Relaxed structures: Rh4Pt5

The outermost plane of Pt on both faces of a (110) film of Rh4Pt5 was replaced by Ni, Pd or Ir. The film has 18 atoms in its cell. They relaxed, at the in-plane lattice that an earlier step gave it.

A (110) film of Rh4Pt5, about 12 Å thick ({100} on the underlying cubic axes), relaxed in PBEsol:
18
Lattice="6.1001 0.0002 0 -1.2178 3.6569 0 0 0 22.6365" pbc="T T F"
Rh 0 0 6.588
Pt 3.652 1.216 6.558
Pt 1.23 2.441 6.558
Rh 1.821 0.607 8.413
Pt -0.609 1.828 8.415
Rh 3.061 3.051 8.413
Rh 0 0 10.33
Pt 3.678 1.225 10.332
Pt 1.204 2.432 10.332
Pt 1.813 0.604 12.305
Rh -0.609 1.828 12.306
Pt 3.069 3.053 12.305
Pt 0 0 14.222
Rh 3.67 1.222 14.223
Rh 1.213 2.435 14.223
Rh -0.609 1.828 16.048
Pt 1.839 0.612 16.079
Pt 3.043 3.045 16.079

A (110) film of Rh4Pt5, about 12 Å thick ({100} on the underlying cubic axes), relaxed in r2SCAN:
18
Lattice="6.1001 0.0002 0 -1.2178 3.6569 0 0 0 22.6365" pbc="T T F"
Rh 0 0 6.532
Pt 3.652 1.216 6.498
Pt 1.23 2.441 6.498
Rh 1.822 0.607 8.377
Pt -0.609 1.828 8.379
Rh 3.06 3.05 8.377
Rh 0 0 10.313
Pt 3.679 1.225 10.318
Pt 1.203 2.432 10.318
Pt 1.812 0.603 12.319
Rh -0.609 1.828 12.324
Pt 3.07 3.054 12.319
Pt 0 0 14.257
Rh 3.669 1.222 14.259
Rh 1.213 2.435 14.259
Pt 1.839 0.612 16.139
Rh -0.609 1.828 16.105
Pt 3.044 3.045 16.139

A (110) film of Rh4Pt5, about 12 Å thick ({100} on the underlying cubic axes), with Ni for the outermost Pt, spin-polarized, relaxed in PBEsol:
18
Lattice="6.1001 0.0002 0 -1.2178 3.6569 0 0 0 22.5208" pbc="T T F"
Rh 0 0 6.599
Ni 3.662 1.22 6.73
Ni 1.22 2.438 6.73
Rh 1.846 0.615 8.335
Rh 3.037 3.043 8.335
Pt -0.609 1.828 8.362
Rh 0 0 10.288
Pt 3.673 1.223 10.276
Pt 1.209 2.434 10.276
Pt 1.818 0.605 12.244
Rh -0.609 1.828 12.232
Pt 3.064 3.052 12.244
Pt 0 0 14.159
Rh 3.646 1.214 14.186
Rh 1.237 2.443 14.186
Ni 1.829 0.609 15.79
Ni 3.053 3.048 15.79
Rh -0.609 1.828 15.921

A (110) film of Rh4Pt5, about 12 Å thick ({100} on the underlying cubic axes), with Ni for the outermost Pt, spin-polarized, relaxed in r2SCAN (doubtful):
18
Lattice="6.1001 0.0002 0 -1.2178 3.6569 0 0 0 22.5208" pbc="T T F"
Rh 0 0 6.472
Ni 3.697 1.231 6.651
Ni 1.185 2.426 6.651
Rh 1.861 0.62 8.254
Pt -0.609 1.828 8.307
Rh 3.021 3.037 8.254
Rh 0 0 10.299
Pt 3.672 1.223 10.257
Pt 1.21 2.434 10.257
Rh -0.609 1.828 12.222
Pt 1.819 0.606 12.263
Pt 3.064 3.051 12.263
Pt 0 0 14.214
Rh 3.63 1.209 14.267
Rh 1.252 2.448 14.267
Ni 1.794 0.598 15.87
Ni 3.088 3.06 15.87
Rh -0.609 1.828 16.049

A (110) film of Rh4Pt5, about 12 Å thick ({100} on the underlying cubic axes), with Pd for the outermost Pt, relaxed in PBEsol:
18
Lattice="6.1001 0.0002 0 -1.2178 3.6569 0 0 0 22.5208" pbc="T T F"
Pd 3.675 1.224 6.478
Pd 1.207 2.433 6.478
Rh 0 0 6.595
Rh 1.833 0.61 8.364
Pt -0.609 1.828 8.372
Rh 3.05 3.047 8.364
Rh 0 0 10.275
Pt 3.676 1.224 10.278
Pt 1.206 2.433 10.278
Pt 1.815 0.605 12.243
Rh -0.609 1.828 12.245
Pt 3.067 3.053 12.243
Pt 0 0 14.149
Rh 3.658 1.218 14.157
Rh 1.224 2.439 14.157
Rh -0.609 1.828 15.926
Pd 1.816 0.605 16.043
Pd 3.066 3.052 16.043

A (110) film of Rh4Pt5, about 12 Å thick ({100} on the underlying cubic axes), with Pd for the outermost Pt, relaxed in r2SCAN:
18
Lattice="6.1001 0.0002 0 -1.2178 3.6569 0 0 0 22.5208" pbc="T T F"
Pd 3.676 1.224 6.403
Pd 1.206 2.433 6.403
Rh 0 0 6.548
Rh 1.835 0.611 8.329
Pt -0.609 1.828 8.337
Rh 3.047 3.046 8.329
Rh 0 0 10.26
Pt 3.676 1.224 10.265
Pt 1.206 2.433 10.265
Pt 1.815 0.604 12.256
Rh -0.609 1.828 12.261
Pt 3.067 3.053 12.256
Pt 0 0 14.184
Rh 3.656 1.218 14.192
Rh 1.226 2.44 14.192
Rh -0.609 1.828 15.973
Pd 1.815 0.604 16.117
Pd 3.067 3.053 16.117

A (110) film of Rh4Pt5, about 12 Å thick ({100} on the underlying cubic axes), with Ir for the outermost Pt, relaxed in PBEsol:
18
Lattice="6.1001 0.0002 0 -1.2178 3.6569 0 0 0 22.5208" pbc="T T F"
Rh 0 0 6.505
Ir 3.606 1.201 6.562
Ir 1.276 2.456 6.562
Rh 1.816 0.605 8.329
Pt -0.609 1.828 8.324
Rh 3.067 3.053 8.329
Rh 0 0 10.282
Pt 3.674 1.224 10.265
Pt 1.208 2.433 10.265
Rh -0.609 1.828 12.238
Pt 1.817 0.605 12.256
Pt 3.066 3.052 12.256
Pt 0 0 14.196
Rh 3.676 1.224 14.192
Rh 1.207 2.433 14.192
Ir 1.885 0.628 15.958
Rh -0.609 1.828 16.016
Ir 2.997 3.029 15.958

A (110) film of Rh4Pt5, about 12 Å thick ({100} on the underlying cubic axes), with Ir for the outermost Pt, relaxed in r2SCAN:
18
Lattice="6.1001 0.0002 0 -1.2178 3.6569 0 0 0 22.5208" pbc="T T F"
Rh 0 0 6.449
Ir 3.603 1.2 6.512
Ir 1.279 2.457 6.512
Rh 1.815 0.604 8.292
Pt -0.609 1.828 8.289
Rh 3.068 3.053 8.292
Rh 0 0 10.267
Pt 3.675 1.224 10.251
Pt 1.207 2.433 10.251
Pt 1.816 0.605 12.27
Rh -0.609 1.828 12.253
Pt 3.066 3.052 12.27
Pt 0 0 14.232
Rh 3.677 1.224 14.229
Rh 1.206 2.433 14.229
Ir 1.888 0.629 16.009
Ir 2.994 3.028 16.009
Rh -0.609 1.828 16.072
